Computed properties of YHfAu4 (P4/mmm)

This crystal was built from YHfCu4 (P4/mmm) by replacing Cu by Au.

Our DFT code relaxed the cell in r2SCAN, with our DFT code's soft PAW datasets, plane waves to 500 eV, Gaussian smearing of 0.1 eV. A copy was also relaxed with PBEsol (our DFT code).

Computing times, on virtual CPUs of a shared AMD EPYC server
Method | k-points | One run
r2SCAN (our DFT code) | 12×12×5 | 79 s on 1 CPU
PBEsol (our DFT code) | 12×12×5 | 41 s on 1 CPU
mBEEF (VASP) | 12×12×5 | not given
r2SCAN+SOC (our DFT code) | 12×12×5 | 2.8 min on 16 CPUs
HSE06 (our DFT code) | 10×10×4 | 56 s on 8 CPUs
One run is the wall time to compute the 6-atom cell from scratch, at fixed geometry with those k-points, plus any analysis of its bands, orbitals and charges, which differs between methods.

The plasma energy is the unscreened one, from the bands' slopes on the Fermi surface, which was sampled on a fine grid of its own, and not on the k-mesh. It is not the plasmon's energy, which is shifted by transitions between bands. Among metals that have been measured, Drude fits to optical data mostly come within 10% of such values for simple and noble metals. They are up to about 40% lower for transition metals and their compounds, and lower still for strongly correlated ones. The mean over directions is a root mean square, and can be far from the value in any one direction: here the values in the basal plane and along c differ by a factor of up to 1.9. Spin-orbit coupling can matter with Au and Hf: in tests on metals with 5d elements, it lowered the plasma energy by 5% typically and 17% at most. The resistivity is only the part that phonons cause in a perfect, ordered crystal, by the Boltzmann equation with harmonic phonons and no thermal expansion. In tests, half of 74 compounds measured 1.1 to 2 times r2SCAN's value, or 1.2 to 2.1 times PBEsol's, in part from their defects. A quarter measured more, carbides often several times as much, and a few about a third less than was computed. Spin-orbit coupling is left out, and can matter with Au or Hf: in tests with Ta, W, Re, Ir and Pt, leaving it out put the resistivity 4 to 36% low. The mean over directions is the inverse of the mean conductivity, and is near a polycrystal's value.

The crystal is tetragonal (P4/mmm). Its primitive cell in extended XYZ format, in Å:
6
Lattice="3.6237 0 0 0 3.6237 0 0 0 8.9089" pbc="T T T"
Au 0 0 3.038
Au 0 0 5.871
Au 1.812 1.812 1.568
Au 1.812 1.812 7.341
Y 0 0 0
Hf 1.812 1.812 4.454

Property | r2SCAN | PBEsol
Formation energy (eV/atom) | −0.762 | −0.742
Volume per atom (Å³) | 19.50 | 19.00
Resistivity from phonons at 300 K (mean over directions), in μΩ cm | 18.3 | 16.4
Drude plasma energy (mean over directions), in eV | 3.87 | 3.83

It has no band gap in r2SCAN. It has none in HSE06 either.

At 0 K, r2SCAN finds no imaginary vibration in a supercell of 192 atoms.